SbAl6P7 (R3m)

SbAl6P7 was built from InAl6As7 (R3m; itself made from AlAs by substitution) by replacing As by P, then replacing In by Sb.

We optimised the atoms and lattice with plane-wave r2SCAN in VASP, keeping the symmetry. For comparison we relaxed it with PBEsol (VASP) and the machine-learned potential MACE-MPA-0.

Computing times, on virtual CPUs of a shared Intel Xeon server
Method | k-points | One run
r2SCAN (VASP) | 9×9×9 | 5.5 min on 12 CPUs
PBEsol (VASP) | 9×9×9 | 4.2 min on 4 CPUs
TASK (VASP) | 9×9×9 | 4.2 min on 6 CPUs
MACE-MPA-0 | n/a | under 1 s on 1 CPU
One run is the wall time to compute the 14-atom cell from scratch, at fixed geometry with those k-points, plus any analysis of its bands, orbitals and charges, which differs between methods.

A machine-learned potential finds that this structure, once disturbed, distorts and gains at least 46 meV per atom. The formation energy's elemental references include orthorhombic P. The density of states is a broadened average over interpolated bands, and can be 20% or more from the value at the Fermi level itself.

Trigonal, R3m (No. 160, hexagonal axes), with a = 3.877 Å, c = 70.001 Å
Al 3a (0, 0, 0.0063), 3a (0, 0, 0.7179), 3a (0, 0, 0.4297), 3a (0, 0, 0.1414), 3a (0, 0, 0.8532), 3a (0, 0, 0.5650)
P 3a (0, 0, 0.6837), 3a (0, 0, 0.3956), 3a (0, 0, 0.1073), 3a (0, 0, 0.8190), 3a (0, 0, 0.5307), 3a (0, 0, 0.2423), 3a (0, 0, 0.9722)
Sb 3a (0, 0, 0.2856)

At 0 K, MACE-MPA-0 finds a vibration that is very soft or unstable.

Property | r2SCAN | PBEsol | MACE-MPA-0
Formation energy (eV/atom) | −0.528 | −0.388 | −0.478
Volume per atom (Å³) | 21.69 | 21.57 | 21.81
Density of states within 0.4 eV of E_F (states/eV per atom) | 0.21 | 0.21 | n/a

It has no band gap in r2SCAN, and the states at the Fermi level are mainly P p.